Computed properties of SbFeS3 (R3c)

SbFeS3 was built from SbFeO3 (R3c; itself made from BiFeO3 by substitution) by replacing O by S.

How was it computed?
The geometry is from PBEsol (VASP, 520 eV cutoff) under symmetry constraints.

Computing times, on virtual CPUs of a shared server
Method | k-points | One run
PBEsol (VASP) | 4×4×4 | 5.9 min on 2 CPUs
One run is the wall time to compute the 10-atom cell from scratch, at fixed geometry with those k-points, plus any analysis of its bands, orbitals and charges, which differs between methods.

The formation energy's elemental references include the S8 molecule. The spins were started antiparallel, and another order may lie lower.

Where are the atoms?
The crystal is trigonal (R3c). Its primitive cell in extended XYZ format, in Å:
10
Lattice="3.1389 1.8122 5.1007 -3.1389 1.8122 5.1007 0 -3.6245 5.1007" pbc="T T T"
S -2.6 0.097 6.939
S 1.384 2.203 6.939
S 1.216 -2.301 6.939
S -1.216 1.324 9.489
S 1.754 0.391 9.489
S -0.539 -1.715 9.489
Fe 0 0 3.378
Fe 0 0 11.029
Sb 0 0 7.587
Sb 0 0 15.238

Fe has 6 S at 2.23 to 2.37 Å; Sb has 6 S at 2.62 to 2.68 Å.

What does the calculation predict?
Formation energy (eV/atom): PBEsol gives −0.269
Volume per atom (Å³): PBEsol gives 17.41

It has no band gap in PBEsol.